Relaxed structures: Hf2ZrS6

In Hf2ZrS6, one S atom in 24 (site 1 of 3) was replaced by Cl or As. All runs used one cell of 36 atoms, in which the atoms and the lattice relaxed.

Hf2ZrS6 (P-3m1), relaxed in r2SCAN+D3(BJ) (our DFT code):
{"group": "P-3m1", "cell": {"a": 3.644, "c": 17.6}, "sites": [["Hf", "2c", 0, 0, 0.3333], ["S", "2d", "1/3", "2/3", 0.2521], ["S", "2d", "1/3", "2/3", 0.5855], ["S", "2d", "1/3", "2/3", 0.9174], ["Zr", "1a", 0, 0, 0]]}

Hf2ZrS6 (P-3m1), relaxed in r2SCAN+D3(BJ)-ATM (our DFT code):
{"group": "P-3m1", "cell": {"a": 3.648, "c": 17.719}, "sites": [["Hf", "2c", 0, 0, 0.3333], ["S", "2d", "1/3", "2/3", 0.2526], ["S", "2d", "1/3", "2/3", 0.5861], ["S", "2d", "1/3", "2/3", 0.918], ["Zr", "1a", 0, 0, 0]]}

Cl substituting for S (site 1 of 3) in Hf2ZrS6 (P-3m1), 1 in 24, relaxed in r2SCAN+D3(BJ) (our DFT code):
{"group": "P3m1", "cell": {"a": 7.268, "c": 17.662}, "sites": [["Cl", "1a", 0, 0, 0.913], ["Hf", "1c", "2/3", "1/3", 0.3334], ["Hf", "1c", "2/3", "1/3", 0.6659], ["Hf", "3d", 0.1666, 0.3332, 0.3334], ["Hf", "3d", 0.1667, 0.3335, 0.6659], ["S", "1a", 0, 0, 0.2522], ["S", "1a", 0, 0, 0.5848], ["S", "1b", "1/3", "2/3", 0.0864], ["S", "1b", "1/3", "2/3", 0.4146], ["S", "1b", "1/3", "2/3", 0.7471], ["S", "3d", 0.0022, 0.5011, 0.9176], ["S", "3d", 0.33, 0.165, 0.0827], ["S", "3d", 0.3334, 0.1667, 0.4146], ["S", "3d", 0.3335, 0.1668, 0.7472], ["S", "3d", 0.5, 0.0001, 0.2522], ["S", "3d", 0.5001, 0.0001, 0.5848], ["Zr", "1c", "2/3", "1/3", 0.0008], ["Zr", "3d", 0.1715, 0.343, 0.0023]]}

Cl substituting for S (site 1 of 3) in Hf2ZrS6 (P-3m1), 1 in 24, relaxed in PBE+D3(BJ) (GPAW):
{"group": "P3m1", "cell": {"a": 7.21, "c": 17.309}, "sites": [["Cl", "1a", 0, 0, 0.9111], ["Hf", "1c", "2/3", "1/3", 0.3332], ["Hf", "1c", "2/3", "1/3", 0.6655], ["Hf", "3d", 0.1666, 0.3332, 0.3331], ["Hf", "3d", 0.1667, 0.3335, 0.666], ["S", "1a", 0, 0, 0.2489], ["S", "1a", 0, 0, 0.5818], ["S", "1b", "1/3", "2/3", 0.0889], ["S", "1b", "1/3", "2/3", 0.4174], ["S", "1b", "1/3", "2/3", 0.7504], ["S", "3d", 0.0002, 0.5001, 0.5817], ["S", "3d", 0.0021, 0.5011, 0.9153], ["S", "3d", 0.33, 0.165, 0.0855], ["S", "3d", 0.3334, 0.1667, 0.4174], ["S", "3d", 0.334, 0.167, 0.7502], ["S", "3d", 0.5001, 0.0001, 0.2488], ["Zr", "1c", "2/3", "1/3", 0.0011], ["Zr", "3d", 0.1713, 0.3426, 0.0025]]}

Cl substituting for S (site 1 of 3) in Hf2ZrS6 (P-3m1), 1 in 24, relaxed in r2SCAN+D3(BJ)-ATM (our DFT code):
{"group": "P3m1", "cell": {"a": 7.276, "c": 17.785}, "sites": [["Cl", "1a", 0, 0, 0.9136], ["Hf", "1c", "2/3", "1/3", 0.3333], ["Hf", "1c", "2/3", "1/3", 0.6659], ["Hf", "3d", 0.1666, 0.3332, 0.3334], ["Hf", "3d", 0.1667, 0.3335, 0.6659], ["S", "1a", 0, 0, 0.2528], ["S", "1a", 0, 0, 0.5854], ["S", "1b", "1/3", "2/3", 0.0859], ["S", "1b", "1/3", "2/3", 0.414], ["S", "1b", "1/3", "2/3", 0.7465], ["S", "3d", 0.0022, 0.5011, 0.9182], ["S", "3d", 0.3299, 0.165, 0.0821], ["S", "3d", 0.3334, 0.1667, 0.414], ["S", "3d", 0.3335, 0.1667, 0.7466], ["S", "3d", 0.5, 0.0001, 0.2528], ["S", "3d", 0.5001, 0.0001, 0.5854], ["Zr", "1c", "2/3", "1/3", 0.0008], ["Zr", "3d", 0.1715, 0.3431, 0.0023]]}

As substituting for S (site 1 of 3) in Hf2ZrS6 (P-3m1), 1 in 24, spin-polarized, relaxed in r2SCAN+D3(BJ) (our DFT code):
{"group": "P3m1", "cell": {"a": 7.285, "c": 17.561}, "sites": [["As", "1a", 0, 0, 0.9062], ["Hf", "1c", "2/3", "1/3", 0.3332], ["Hf", "1c", "2/3", "1/3", 0.6676], ["Hf", "3d", 0.1666, 0.3333, 0.3333], ["Hf", "3d", 0.1668, 0.3336, 0.6664], ["S", "1a", 0, 0, 0.2521], ["S", "1a", 0, 0, 0.585], ["S", "1b", "1/3", "2/3", 0.0849], ["S", "1b", "1/3", "2/3", 0.4149], ["S", "1b", "1/3", "2/3", 0.7478], ["S", "3d", 0.0001, 0.5001, 0.252], ["S", "3d", 0.332, 0.166, 0.7483], ["S", "3d", 0.3335, 0.1668, 0.4148], ["S", "3d", 0.3345, 0.1673, 0.0836], ["S", "3d", 0.5001, 0.0002, 0.9173], ["S", "3d", 0.5006, 0.0012, 0.5854], ["Zr", "1c", "2/3", "1/3", 0.9988], ["Zr", "3d", 0.167, 0.3341, 0.0019]]}

As substituting for S (site 1 of 3) in Hf2ZrS6 (P-3m1), 1 in 24, spin-polarized, relaxed in PBE+D3(BJ) (GPAW):
{"group": "P3m1", "cell": {"a": 7.225, "c": 17.16}, "sites": [["As", "1a", 0, 0, 0.9026], ["Hf", "1c", "2/3", "1/3", 0.3329], ["Hf", "1c", "2/3", "1/3", 0.6694], ["Hf", "3d", 0.1666, 0.3333, 0.333], ["Hf", "3d", 0.1669, 0.3337, 0.6666], ["S", "1a", 0, 0, 0.2485], ["S", "1a", 0, 0, 0.5819], ["S", "1b", "1/3", "2/3", 0.0872], ["S", "1b", "1/3", "2/3", 0.418], ["S", "1b", "1/3", "2/3", 0.7514], ["S", "3d", 0.0002, 0.5001, 0.2483], ["S", "3d", 0.3301, 0.165, 0.7525], ["S", "3d", 0.3337, 0.1668, 0.4179], ["S", "3d", 0.3347, 0.1673, 0.086], ["S", "3d", 0.5001, 0.0003, 0.9143], ["S", "3d", 0.5013, 0.0026, 0.5828], ["Zr", "1c", "2/3", "1/3", 0.9986], ["Zr", "3d", 0.1671, 0.3342, 0.0016]]}

As substituting for S (site 1 of 3) in Hf2ZrS6 (P-3m1), 1 in 24, spin-polarized, relaxed in r2SCAN+D3(BJ)-ATM (our DFT code):
{"group": "P3m1", "cell": {"a": 7.294, "c": 17.672}, "sites": [["As", "1a", 0, 0, 0.9068], ["Hf", "1c", "2/3", "1/3", 0.3332], ["Hf", "1c", "2/3", "1/3", 0.6675], ["Hf", "3d", 0.1666, 0.3333, 0.3333], ["Hf", "3d", 0.1668, 0.3336, 0.6665], ["S", "1a", 0, 0, 0.2526], ["S", "1a", 0, 0, 0.5856], ["S", "1b", "1/3", "2/3", 0.0844], ["S", "1b", "1/3", "2/3", 0.4143], ["S", "1b", "1/3", "2/3", 0.7473], ["S", "3d", 0.0001, 0.5001, 0.2525], ["S", "3d", 0.3321, 0.166, 0.7478], ["S", "3d", 0.3335, 0.1668, 0.4142], ["S", "3d", 0.3344, 0.1672, 0.0831], ["S", "3d", 0.5001, 0.0002, 0.9179], ["S", "3d", 0.5005, 0.0011, 0.586], ["Zr", "1c", "2/3", "1/3", 0.9989], ["Zr", "3d", 0.167, 0.3341, 0.0019]]}
